ZrIrSi2 (Pmn21)

This crystal was derived from TiIrSi2 (Pmn21; itself made from TiSi by substitution) by replacing Ti by Zr.

VASP relaxed the cell in PBE, with PBE PAW potentials (Si, Zr_sv, Ir), a 450 eV cutoff, Gaussian smearing of 0.1 eV. A copy was also relaxed with the machine-learned potential PET-MAD-S 1.6.

Computing times, on virtual CPUs of a shared server
Method | k-points | One run
PBE (VASP) | 9×6×7 | 3.1 min on 1 CPU
r2SCAN (VASP) | 9×6×7 | 3.8 min on 2 CPUs
PET-MAD-S 1.6 | n/a | under 1 s on 1 CPU
One run is the wall time to compute the 8-atom cell from scratch, at fixed geometry with those k-points, plus any analysis of its bands, orbitals and charges, which differs between methods.

The density of states is a broadened average over interpolated bands, and can be 20% or more from the value at the Fermi level itself.

Property | Method and value
Formation energy (eV/atom) | PBE gives −0.723, PET-MAD-S 1.6 gives −0.783
Volume per atom (Å³) | PBE gives 15.65, PET-MAD-S 1.6 gives 15.38
Bulk modulus (GPa) | PET-MAD-S 1.6 gives 169
Density of states at E_F (states/eV per atom) | PBE gives 0.42

It has no band gap in PBE, and the states at the Fermi level are mainly Zr d and Ir d.

At 0 K, PET-MAD-S 1.6 finds no imaginary vibration in a supercell of 64 atoms.

data_ZrIrSi2
_symmetry_space_group_name_H-M 'Pmn21'
_symmetry_Int_Tables_number 31
_cell_length_a 4.03
_cell_length_b 5.837
_cell_length_c 5.322
_cell_angle_alpha 90
_cell_angle_beta 90
_cell_angle_gamma 90
loop_
_atom_site_label
_atom_site_fract_x
_atom_site_fract_y
_atom_site_fract_z
Si1 0 0.2405 0.8568
Si2 0 0.6452 0.6347
Zr1 0 0.0924 0.3571
Ir1 0 0.6011 0.1514